Relaxed structures: CdMnCl4

Sheets with different numbers of (100) layers were taken from layered CdMnCl4, stacked as in the bulk. Indices refer to the conventional cell of the ordered crystal (P2/m). On the hexagonal axes of the simpler crystal in which Mn and Cd aren't told apart, (100) is of the type {0001}. Each sheet stands free in vacuum, and its atoms and in-plane lattice relaxed.

A sheet of CdMnCl4 (P2/m), 1 layer, spin-polarized, relaxed in rev-vdW-DF2 (VASP):
6
Lattice="6.5218 0 0 0 3.7438 0 0 0 15.8567" pbc="T T F"
Cl 4.435 0 6.484
Cl 1.009 1.872 6.522
Mn 0 0 7.928
Cd 3.261 1.872 7.928
Cl 5.513 1.872 9.335
Cl 2.087 0 9.373

A sheet of CdMnCl4 (P2/m), 2 layers, spin-polarized, relaxed in rev-vdW-DF2 (VASP):
12
Lattice="6.5278 0 0 0 3.746 0 0 0 21.6669" pbc="T T F"
Cl 4.42 0 6.457
Cl 0.986 1.873 6.496
Mn 6.506 0 7.902
Cd 3.245 1.873 7.899
Cl 2.071 0 9.335
Cl 5.496 1.873 9.31
Cl 0.09 0 12.332
Cl 3.192 1.873 12.357
Mn 2.183 0 13.765
Cd 5.444 1.873 13.768
Cl 4.268 0 15.21
Cl 1.175 1.873 15.171
